Relaxed structures: FePtPdNi

In FePtPdNi, every Ni atom was replaced by Mn or Co. Each began in the structure of FePtPdNi, and the atoms and the lattice relaxed within its symmetry.

FePtPdNi (I-4m2), spin-polarized, relaxed in SOGGA (VASP):
{"group": "I-4m2", "cell": {"a": 3.78, "c": 7.201}, "sites": [["Fe", "2a", 0, 0, 0], ["Ni", "2b", 0, 0, 0.5], ["Pd", "2d", 0, 0.5, 0.75], ["Pt", "2c", 0, 0.5, 0.25]]}

FePtPdCo (I-4m2), spin-polarized, unstable to distortion according to a learned potential, relaxed in SOGGA (VASP):
{"group": "I-4m2", "cell": {"a": 3.742, "c": 7.381}, "sites": [["Co", "2b", 0, 0, 0.5], ["Fe", "2a", 0, 0, 0], ["Pd", "2d", 0, 0.5, 0.75], ["Pt", "2c", 0, 0.5, 0.25]]}
